Relaxed structures: NbCu

In NbCu, every Cu atom was replaced by Ru or Ag. Each began in the structure of NbCu, and the atoms and the lattice relaxed within its symmetry.

NbRu (P63/mmc), unstable to distortion according to a learned potential, relaxed in PBEsol (Quantum ESPRESSO):
{"group": "P6_3/mmc", "cell": {"a": 3.84, "c": 5.407}, "sites": [["Nb", "2c", "1/3", "2/3", 0.25], ["Ru", "2a", 0, 0, 0]]}

NbAg (P63/mmc), unstable to distortion according to a learned potential, relaxed in PBEsol (Quantum ESPRESSO):
{"group": "P6_3/mmc", "cell": {"a": 4.156, "c": 5.258}, "sites": [["Ag", "2a", 0, 0, 0], ["Nb", "2c", "1/3", "2/3", 0.25]]}

NbAg (P63/mmc), held on the lattice of NbCu, relaxed in PBEsol (Quantum ESPRESSO):
{"group": "P6_3/mmc", "cell": {"a": 3.974, "c": 4.661}, "sites": [["Ag", "2a", 0, 0, 0], ["Nb", "2c", "1/3", "2/3", 0.25]]}
